Relaxed structures: VAl3O6

One point defect at a time was put into VAl3O6: V vacancy; H interstitial. The perfect cell has 40 atoms. Its lattice was held, and the atoms relaxed.

A neutral V vacancy in VAl3O6 (R3), 40-atom cell, spin-polarized, relaxed in PBE (VASP):
{"group": "R3", "cell": {"a": 9.781, "c": 13.301}, "sites": [["Al", "3a", 0, 0, 0.1485], ["Al", "3a", 0, 0, 0.3532], ["Al", "3a", 0, 0, 0.6744], ["Al", "9b", 0.0021, 0.4969, 0.644], ["Al", "9b", 0.1731, 0.3474, 0.688], ["Al", "9b", 0.1794, 0.8122, 0.4794], ["O", "9b", 0.0131, 0.3393, 0.0843], ["O", "9b", 0.016, 0.846, 0.7415], ["O", "9b", 0.0195, 0.677, 0.5788], ["O", "9b", 0.0196, 0.8408, 0.0811], ["O", "9b", 0.1471, 0.4591, 0.5872], ["O", "9b", 0.1504, 0.0011, 0.2503], ["O", "9b", 0.1595, 0.6725, 0.0823], ["O", "9b", 0.166, 0.0102, 0.5866], ["V", "9b", 0.1726, 0.3485, 0.1866]]}
